Relaxed structures: Si

In pure Si, every Si atom was replaced by Ge or Sn. Each began in the structure of Si, and the atoms and the lattice relaxed within its symmetry.

Si (Cmcm), relaxed in r2SCAN (our DFT code):
{"group": "Cmcm", "cell": {"a": 3.832, "b": 10.717, "c": 12.685}, "sites": [["Si", "8f", 0, 0.0287, 0.5906], ["Si", "8f", 0, 0.2427, 0.5549], ["Si", "8f", 0, 0.4287, 0.6573]]}

Si (Cmcm), relaxed in LDA (CP2K):
{"group": "Cmcm", "cell": {"a": 3.792, "b": 10.623, "c": 12.544}, "sites": [["Si", "8f", 0, 0.0291, 0.5907], ["Si", "8f", 0, 0.2429, 0.5551], ["Si", "8f", 0, 0.4289, 0.6572]]}

Ge (Cmcm), relaxed in r2SCAN (our DFT code):
{"group": "Cmcm", "cell": {"a": 4.009, "b": 11.166, "c": 13.209}, "sites": [["Ge", "8f", 0, 0.0289, 0.5909], ["Ge", "8f", 0, 0.2432, 0.555], ["Ge", "8f", 0, 0.4295, 0.6573]]}

Ge (Cmcm), relaxed in HSE06 (our DFT code):
{"group": "Cmcm", "cell": {"a": 4.014, "b": 11.173, "c": 13.249}, "sites": [["Ge", "8f", 0, 0.0287, 0.5907], ["Ge", "8f", 0, 0.2432, 0.5548], ["Ge", "8f", 0, 0.4292, 0.6573]]}

Ge (Cmcm), relaxed in LDA (CP2K):
{"group": "Cmcm", "cell": {"a": 3.949, "b": 11.011, "c": 13.005}, "sites": [["Ge", "8f", 0, 0.0292, 0.5911], ["Ge", "8f", 0, 0.2434, 0.5552], ["Ge", "8f", 0, 0.4296, 0.6574]]}

Sn (Cmcm), relaxed in LDA (CP2K):
{"group": "Cmcm", "cell": {"a": 4.528, "b": 12.63, "c": 14.92}, "sites": [["Sn", "8f", 0, 0.0292, 0.5909], ["Sn", "8f", 0, 0.2438, 0.5551], ["Sn", "8f", 0, 0.4295, 0.6573]]}
